Relaxed structures: CaHfCu7Hg3

The amount of Ag in CaHfCu7Hg3 was varied, by putting it in place of one Cu atom (site 1 of 7) in cells of 24 and 12 atoms. In each cell the atoms and the lattice relaxed.

Ag substituting for Cu (site 1 of 7) in CaHfCu7Hg3 (Pm), 7.14% Ag, relaxed in PBEsol (VASP):
24
Lattice="-4.9939 4.1442 0.2767 -4.9939 -4.1442 0.2767 4.446 0 9.3724" pbc="T T T"
Cu -3.017 -2.072 0.535
Cu -2.97 2.072 0.55
Cu -1.59 0.024 0.749
Cu -6.584 -0.024 1.026
Ca 1.096 -0.011 2.429
Hg -1.367 2.072 2.583
Ca -3.898 0.011 2.706
Hg -6.332 2.072 2.773
Cu -1.283 0.026 4.281
Cu -6.277 -0.026 4.558
Ag -2.625 -2.072 4.995
Cu -5.063 2.072 5.126
Cu -2.601 2.072 5.079
Cu -0.217 2.072 5.108
Cu 1.055 -0.026 5.513
Cu -3.939 0.026 5.79
Hf -1.384 0.151 6.91
Hf -6.378 -0.151 7.187
Hg -3.606 -2.072 7.546
Hg -3.688 2.072 7.504
Cu 0.649 0.005 8.833
Hg -1.076 -2.072 9.037
Cu -4.345 -0.005 9.11
Hg -1.064 2.072 9.177

Ag substituting for Cu (site 1 of 7) in CaHfCu7Hg3 (Pm), 14.3% Ag, relaxed in PBEsol (VASP):
12
Lattice="0 -4.1201 0 -5.1136 0 0.3418 0.6875 0 -9.6381" pbc="T T T"
Cu -2.3 -2.06 -9.077
Cu -0.939 0 -8.905
Hg -0.653 -2.06 -7.084
Ca -3.317 0 -6.984
Cu -0.641 0 -5.382
Ag -2.221 -2.06 -4.713
Cu -4.791 -2.06 -4.124
Cu -3.524 0 -3.726
Hf -0.838 0 -2.719
Hg -3.032 -2.06 -2.056
Hg -0.436 -2.06 -0.486
Cu -3.866 0 -0.521
